Relaxed structures: Co3ZnF8

In Co3ZnF8, a fraction x of the Co atoms was replaced by Mn. Every composition used one cell of 12 atoms with 3 of these sites, and the atoms and the lattice relaxed.

Co3ZnF8 (P2/m), spin-polarized, relaxed in LDA+U (SIESTA):
{"group": "P2/m", "cell": {"a": 4.542, "b": 3.147, "c": 9.094, "beta": 90.07}, "sites": [["Co", "1e", 0.5, 0.5, 0], ["Co", "2m", 0.0003, 0, 0.2494], ["F", "2m", 0.3016, 0, 0.096], ["F", "2m", 0.3059, 0, 0.5991], ["F", "2n", 0.1933, 0.5, 0.3481], ["F", "2n", 0.198, 0.5, 0.8467], ["Zn", "1h", 0.5, 0.5, 0.5]]}

Mn2CoZnF8 (P2/m), spin-polarized, relaxed in LDA+U (SIESTA):
{"group": "P2/m", "cell": {"a": 4.453, "b": 3.191, "c": 9.595, "beta": 90.35}, "sites": [["Co", "1e", 0.5, 0.5, 0], ["F", "2m", 0.2721, 0, 0.577], ["F", "2m", 0.2732, 0, 0.0759], ["F", "2n", 0.2414, 0.5, 0.333], ["F", "2n", 0.2431, 0.5, 0.8324], ["Mn", "2m", 0.0009, 0, 0.2497], ["Zn", "1h", 0.5, 0.5, 0.5]]}

Mn3ZnF8 (P2/m), spin-polarized, relaxed in LDA (CP2K):
{"group": "P2/m", "cell": {"a": 4.742, "b": 3.225, "c": 9.479, "beta": 90.23}, "sites": [["F", "2m", 0.3066, 0, 0.1005], ["F", "2m", 0.3116, 0, 0.5952], ["F", "2n", 0.191, 0.5, 0.8455], ["F", "2n", 0.1998, 0.5, 0.3549], ["Mn", "1e", 0.5, 0.5, 0], ["Mn", "2m", 0.0016, 0, 0.2558], ["Zn", "1h", 0.5, 0.5, 0.5]]}

Mn3ZnF8 (P2/m), spin-polarized, relaxed in LDA+U (SIESTA):
{"group": "P2/m", "cell": {"a": 4.534, "b": 3.229, "c": 9.6, "beta": 90.31}, "sites": [["F", "2m", 0.2634, 0, 0.0806], ["F", "2m", 0.2724, 0, 0.5731], ["F", "2n", 0.2334, 0.5, 0.8245], ["F", "2n", 0.246, 0.5, 0.3341], ["Mn", "1e", 0.5, 0.5, 0], ["Mn", "2m", 0.0028, 0, 0.2567], ["Zn", "1h", 0.5, 0.5, 0.5]]}
